Relaxed structures: Hf3ZrO8

The Hf and Zr atoms of Hf3ZrO8 were arranged in different patterns on the sites that they share. All patterns used one cell of 24 atoms with 8 of these sites, and the atoms and the lattice relaxed.

Hf3ZrO8 (I-42m), relaxed in r2SCAN+rVV10:
{"group": "I-42m", "cell": {"a": 5.056, "c": 10.365}, "sites": [["Hf", "2a", 0, 0, 0], ["Hf", "4d", 0, 0.5, 0.25], ["O", "8i", 0.2487, 0.2487, 0.9002], ["O", "8i", 0.2499, 0.2499, 0.1509], ["Zr", "2b", 0, 0, 0.5]]}

Hf3ZrO8 (Pmm2), relaxed in r2SCAN:
{"group": "Pmm2", "cell": {"a": 3.583, "b": 7.165, "c": 5.209}, "sites": [["Hf", "1c", 0.5, 0, 0.4991], ["Hf", "2g", 0, 0.2494, 0], ["O", "1a", 0, 0, 0.3042], ["O", "1a", 0, 0, 0.8039], ["O", "1b", 0, 0.5, 0.3017], ["O", "1b", 0, 0.5, 0.8049], ["O", "2h", 0.5, 0.2481, 0.1956], ["O", "2h", 0.5, 0.2488, 0.697], ["Zr", "1d", 0.5, 0.5, 0.5008]]}

Hf3ZrO8 (Pmm2), relaxed in PBE:
{"group": "Pmm2", "cell": {"a": 3.609, "b": 7.216, "c": 5.269}, "sites": [["Hf", "1c", 0.5, 0, 0.4989], ["Hf", "2g", 0, 0.2494, 0], ["O", "1a", 0, 0, 0.3067], ["O", "1a", 0, 0, 0.8064], ["O", "1b", 0, 0.5, 0.3061], ["O", "1b", 0, 0.5, 0.8083], ["O", "2h", 0.5, 0.2484, 0.1927], ["O", "2h", 0.5, 0.2492, 0.6936], ["Zr", "1d", 0.5, 0.5, 0.5011]]}

Hf3ZrO8 (Pmm2), relaxed in r2SCAN+rVV10:
{"group": "Pmm2", "cell": {"a": 3.575, "b": 7.149, "c": 5.182}, "sites": [["Hf", "1c", 0.5, 0, 0.4991], ["Hf", "2g", 0, 0.2494, 0], ["O", "1a", 0, 0, 0.3016], ["O", "1a", 0, 0, 0.8013], ["O", "1b", 0, 0.5, 0.2991], ["O", "1b", 0, 0.5, 0.8024], ["O", "2h", 0.5, 0.2481, 0.1982], ["O", "2h", 0.5, 0.2488, 0.6997], ["Zr", "1d", 0.5, 0.5, 0.5008]]}

Hf3ZrO8 (P-1), relaxed in r2SCAN:
{"group": "P-1", "cell": {"a": 6.322, "b": 6.323, "c": 7.166, "alpha": 90.0, "beta": 90.0, "gamma": 69.04}, "sites": [["Hf", "2i", 0.0006, 0.2504, 0.3753], ["Hf", "2i", 0.4994, 0.7496, 0.8747], ["Hf", "2i", 0.4999, 0.7501, 0.3753], ["O", "2i", 0.0992, 0.8475, 0.8737], ["O", "2i", 0.0997, 0.8476, 0.3763], ["O", "2i", 0.1521, 0.4023, 0.6242], ["O", "2i", 0.1529, 0.4003, 0.1259], ["O", "2i", 0.3478, 0.098, 0.3761], ["O", "2i", 0.3498, 0.0972, 0.8739], ["O", "2i", 0.4031, 0.6516, 0.1249], ["O", "2i", 0.4032, 0.651, 0.6251], ["Zr", "2i", 0.0001, 0.25, 0.8746]]}

Hf3ZrO8 (P-1), relaxed in PBE:
{"group": "P-1", "cell": {"a": 6.386, "b": 6.386, "c": 7.217, "alpha": 90.0, "beta": 90.0, "gamma": 68.81}, "sites": [["Hf", "2i", 0.0005, 0.2505, 0.3753], ["Hf", "2i", 0.4994, 0.7495, 0.8747], ["Hf", "2i", 0.5, 0.2499, 0.6247], ["O", "2i", 0.0973, 0.8467, 0.3756], ["O", "2i", 0.0979, 0.8452, 0.8743], ["O", "2i", 0.1537, 0.4034, 0.6237], ["O", "2i", 0.154, 0.4028, 0.1263], ["O", "2i", 0.3467, 0.0964, 0.3753], ["O", "2i", 0.3473, 0.096, 0.8747], ["O", "2i", 0.4037, 0.6531, 0.6248], ["O", "2i", 0.4052, 0.6526, 0.1252], ["Zr", "2i", 0, 0.7501, 0.1253]]}

Hf3ZrO8 (P-1), relaxed in r2SCAN+rVV10:
{"group": "P-1", "cell": {"a": 6.295, "b": 6.297, "c": 7.15, "alpha": 90.0, "beta": 90.0, "gamma": 69.2}, "sites": [["Hf", "2i", 0.0005, 0.2504, 0.3753], ["Hf", "2i", 0.4994, 0.7497, 0.8747], ["Hf", "2i", 0.4998, 0.7501, 0.3753], ["O", "2i", 0.1006, 0.8488, 0.8737], ["O", "2i", 0.101, 0.849, 0.3763], ["O", "2i", 0.1508, 0.401, 0.6241], ["O", "2i", 0.1516, 0.399, 0.1259], ["O", "2i", 0.3491, 0.0993, 0.3761], ["O", "2i", 0.3511, 0.0986, 0.874], ["O", "2i", 0.4018, 0.6498, 0.6251], ["O", "2i", 0.4019, 0.6503, 0.1249], ["Zr", "2i", 0.0001, 0.25, 0.8746]]}

Hf3ZrO8 (Amm2), relaxed in r2SCAN:
{"group": "Amm2", "cell": {"a": 3.583, "b": 7.165, "c": 10.419}, "sites": [["Hf", "2b", 0.5, 0, 0.0005], ["Hf", "4d", 0, 0.2498, 0.75], ["O", "2a", 0, 0, 0.0977], ["O", "2a", 0, 0, 0.3477], ["O", "2a", 0, 0, 0.5993], ["O", "2a", 0, 0, 0.8479], ["O", "4e", 0.5, 0.2482, 0.1522], ["O", "4e", 0.5, 0.2489, 0.9015], ["Zr", "2b", 0.5, 0, 0.4995]]}

Hf3ZrO8 (Amm2), relaxed in r2SCAN+rVV10:
{"group": "Amm2", "cell": {"a": 3.575, "b": 7.149, "c": 10.365}, "sites": [["Hf", "2b", 0.5, 0, 0.0005], ["Hf", "4d", 0, 0.2498, 0.75], ["O", "2a", 0, 0, 0.099], ["O", "2a", 0, 0, 0.3489], ["O", "2a", 0, 0, 0.6006], ["O", "2a", 0, 0, 0.8493], ["O", "4e", 0.5, 0.2482, 0.1509], ["O", "4e", 0.5, 0.2489, 0.9002], ["Zr", "2b", 0.5, 0, 0.4996]]}
